Relaxed structures: AlB2N3

In AlB2N3, every N atom was replaced by P or As. Each began in the structure of AlB2N3, and the atoms and the lattice relaxed within its symmetry.

AlB2N3 (R32), unstable to distortion according to a learned potential, relaxed in PBE (GPAW):
{"group": "R32", "cell": {"a": 4.695, "c": 18.615}, "sites": [["Al", "6c", 0, 0, 0.1931], ["B", "3b", 0, 0, 0.5], ["B", "9d", 0, 0.3284, 0], ["N", "3a", 0, 0, 0], ["N", "6c", 0, 0, 0.3274], ["N", "9e", 0, 0.7029, 0.5]]}

AlB2P3 (R32), unstable to distortion according to a learned potential, relaxed in PBE (GPAW):
{"group": "R32", "cell": {"a": 5.801, "c": 22.041}, "sites": [["Al", "6c", 0, 0, 0.2157], ["B", "3b", 0, 0, 0.5], ["B", "9d", 0, 0.3285, 0], ["P", "3a", 0, 0, 0], ["P", "6c", 0, 0, 0.3283], ["P", "9e", 0, 0.6849, 0.5]]}

AlB2As3 (R32), unstable to distortion according to a learned potential, relaxed in PBE (GPAW):
{"group": "R32", "cell": {"a": 6.115, "c": 22.985}, "sites": [["Al", "6c", 0, 0, 0.2136], ["As", "3a", 0, 0, 0], ["As", "6c", 0, 0, 0.3262], ["As", "9e", 0, 0.6843, 0.5], ["B", "3b", 0, 0, 0.5], ["B", "9d", 0, 0.3282, 0]]}
